Relaxed structures: SrYCuS3

In SrYCuS3, one S atom in 18 (5-fold site) was replaced by P or As. All runs used one cell of 36 atoms, in which the atoms and the lattice relaxed.

P substituting for S (5-fold site) in SrYCuS3 (Cmcm), 1 in 18, relaxed in r2SCAN:
36
Lattice="5.9031 -6.508 0.1686 -5.9031 -6.508 0.1686 0 0.264 -10.272" pbc="T T T"
Y 1.968 -6.233 -10.097
S -3.935 -4.496 -9.316
S 0.002 -4.493 -9.312
S 3.934 -4.493 -9.312
S -0.015 -0.772 -7.73
S -1.952 -7.28 -7.561
S 1.968 -7.289 -7.542
Cu -3.935 -5.965 -7.525
Cu 0 -5.951 -7.516
Cu 3.935 -5.951 -7.516
Sr -1.97 -3.043 -7.45
Sr 1.968 -3.004 -7.434
Sr 0.002 -9.551 -7.281
S -3.935 -4.583 -5.649
S -0.005 -4.593 -5.635
S 3.941 -4.593 -5.635
Y 0.017 0.11 -5.139
Y -1.985 -6.398 -4.97
Y 1.968 -6.371 -4.962
P -3.935 -8.231 -4.333
S 0.013 -8.162 -4.287
S 3.922 -8.162 -4.287
Sr -0.007 -3.21 -2.63
Sr -1.961 -9.718 -2.462
Sr 1.968 -9.701 -2.473
Cu -3.935 -6.885 -2.507
Cu -0.003 -6.774 -2.413
Cu 3.939 -6.774 -2.413
S -1.98 -5.468 -2.384
S 1.968 -5.458 -2.382
S 0.013 -11.976 -2.216
S -3.935 -8.228 -0.595
S 0.005 -8.235 -0.616
S 3.93 -8.235 -0.616
Y -1.968 -6.497 0.167
Y 0 -13.005 0.336

P substituting for S (5-fold site) in SrYCuS3 (Cmcm), 1 in 18, relaxed in PBEsol:
36
Lattice="5.825 -6.4101 0.177 -5.825 -6.4101 0.177 0 0.2766 -10.1434" pbc="T T T"
Y 1.942 -6.123 -9.96
S -3.883 -4.393 -9.19
S 0 -4.39 -9.186
S 3.883 -4.39 -9.186
S -0.014 -0.754 -7.635
S -1.927 -7.164 -7.458
S 1.942 -7.172 -7.44
Cu -3.883 -5.866 -7.42
Cu 0.003 -5.851 -7.41
Cu 3.881 -5.851 -7.41
Sr -1.943 -2.985 -7.343
Sr 1.942 -2.947 -7.344
Sr 0.002 -9.395 -7.166
S -3.883 -4.486 -5.562
S -0.002 -4.488 -5.548
S 3.886 -4.488 -5.548
Y 0.015 0.119 -5.076
Y -1.957 -6.291 -4.899
Y 1.942 -6.267 -4.888
P -3.883 -8.126 -4.277
S 0.01 -8.053 -4.225
S 3.873 -8.053 -4.225
Sr -0.009 -3.16 -2.598
Cu -3.883 -6.762 -2.454
Sr -1.933 -9.57 -2.421
Sr 1.942 -9.551 -2.434
Cu -0.003 -6.667 -2.372
Cu 3.886 -6.667 -2.372
S -1.956 -5.377 -2.342
S 1.942 -5.364 -2.338
S 0.014 -11.787 -2.165
S -3.883 -8.128 -0.58
S 0.005 -8.132 -0.596
S 3.878 -8.132 -0.596
Y -1.943 -6.401 0.175
Y 0.001 -12.811 0.351

As substituting for S (5-fold site) in SrYCuS3 (Cmcm), 1 in 18, relaxed in r2SCAN:
36
Lattice="5.9122 -6.5097 0.1323 -5.9122 -6.5097 0.1323 0 0.2079 -10.2721" pbc="T T T"
Y 1.971 -6.295 -10.137
S -3.942 -4.543 -9.363
S 0 -4.539 -9.376
S 3.941 -4.539 -9.376
S -0.02 -0.804 -7.732
S -1.95 -7.314 -7.599
S 1.971 -7.325 -7.578
Cu -3.942 -6 -7.561
Cu 0.003 -5.984 -7.562
Cu 3.938 -5.984 -7.562
Sr -1.974 -3.078 -7.495
Sr 1.971 -3.035 -7.546
Sr 0.003 -9.587 -7.363
S -3.942 -4.617 -5.689
S -0.002 -4.618 -5.691
S 3.943 -4.618 -5.691
Y -0.003 0.097 -5.148
Y -1.968 -6.413 -5.016
Y 1.971 -6.394 -5
As -3.942 -8.346 -4.391
S 0.013 -8.188 -4.316
S 3.928 -8.188 -4.316
Sr -0.02 -3.246 -2.552
Sr 1.971 -9.717 -2.512
Cu -3.942 -6.879 -2.505
Sr -1.951 -9.756 -2.419
Cu -0.005 -6.8 -2.448
Cu 3.946 -6.8 -2.448
S -1.988 -5.492 -2.426
S 1.971 -5.483 -2.419
S 0.018 -12.002 -2.294
S -3.941 -8.239 -0.599
S 0.007 -8.244 -0.633
S 3.935 -8.244 -0.633
Y -1.972 -6.494 0.133
Y 0.001 -13.004 0.265

As substituting for S (5-fold site) in SrYCuS3 (Cmcm), 1 in 18, relaxed in PBEsol:
36
Lattice="5.8339 -6.4081 0.1321 -5.8339 -6.4081 0.1321 0 0.2069 -10.14" pbc="T T T"
Y 1.945 -6.193 -10.005
S -0.002 -4.442 -9.26
S 3.892 -4.442 -9.26
S -3.889 -4.446 -9.247
S -0.02 -0.791 -7.631
S -1.925 -7.199 -7.499
S 1.945 -7.211 -7.48
Cu -3.889 -5.904 -7.463
Cu 0.007 -5.884 -7.462
Cu 3.882 -5.884 -7.462
Sr 1.945 -2.982 -7.468
Sr -1.947 -3.025 -7.399
Sr 0.003 -9.433 -7.267
S -3.889 -4.52 -5.61
S 0.004 -4.514 -5.607
S 3.886 -4.514 -5.607
Y -1.939 -6.306 -4.95
Y 5.829 -6.306 -4.95
Y 1.945 -6.295 -4.932
As -3.889 -8.248 -4.352
S 0.007 -8.083 -4.26
S 3.882 -8.083 -4.26
Sr 1.945 -9.568 -2.474
Cu -3.889 -6.77 -2.466
Sr -0.024 -3.202 -2.517
Sr -1.921 -9.61 -2.385
Cu -0.004 -6.696 -2.413
Cu 3.894 -6.696 -2.413
S -1.964 -5.405 -2.393
S 1.945 -5.393 -2.385
S 0.02 -11.813 -2.261
S -3.889 -8.139 -0.591
S 0.008 -8.139 -0.616
S 3.882 -8.139 -0.616
Y -1.948 -6.395 0.131
Y 0.003 -12.803 0.263
